Relaxed structures: HfNbCN

Films of HfNbCN with (11-20) faces were cut to different thicknesses. Each has the bulk's composition, and bare surfaces. Indices refer to the conventional cell of the ordered crystal (P-6m2). The in-plane lattice was held at the bulk's, and all atoms relaxed.

The (11-20) surface of HfNbCN (P-6m2), 3.7 Å film, relaxed in PBEsol (Quantum ESPRESSO):
8
Lattice="4.4284 0 0 0 6.4344 0 0 0 14.8598" pbc="T T F"
N 2.469 1.05 6.176
Hf 0.255 0.943 6.273
C 0.255 5.389 6.899
Nb 2.469 5.487 7.097
Nb 2.469 2.27 7.763
C 0.255 2.172 7.961
Hf 0.255 4.16 8.587
N 2.469 4.267 8.684

The (11-20) surface of HfNbCN (P-6m2), 5.6 Å film, relaxed in PBEsol (Quantum ESPRESSO):
12
Lattice="4.4284 0 0 0 6.4344 0 0 0 16.7197" pbc="T T F"
N 2.469 1.175 6.377
Hf 0.255 1.069 6.452
C 0.255 5.416 6.599
Nb 2.469 5.595 6.915
Nb 2.469 1.938 8.36
C 0.255 1.96 8.36
N 2.469 4.047 8.36
Hf 0.255 4.152 8.36
Nb 2.469 5.595 9.804
C 0.255 5.416 10.121
Hf 0.255 1.069 10.268
N 2.469 1.175 10.343

The (11-20) surface of HfNbCN (P-6m2), 7.4 Å film, relaxed in PBEsol (Quantum ESPRESSO):
16
Lattice="4.4284 0 0 0 6.4344 0 0 0 18.5795" pbc="T T F"
Hf 0.255 1.14 6.444
N 2.469 1.212 6.408
C 0.255 5.492 6.607
Nb 2.469 5.631 6.841
Hf 0.255 4.161 8.325
N 2.469 4.153 8.306
C 0.255 1.977 8.371
Nb 2.469 1.971 8.437
Nb 2.469 5.188 10.143
C 0.255 5.195 10.208
Hf 0.255 0.944 10.254
N 2.469 0.936 10.274
Nb 2.469 2.414 11.739
C 0.255 2.275 11.972
Hf 0.255 4.357 12.135
N 2.469 4.43 12.172
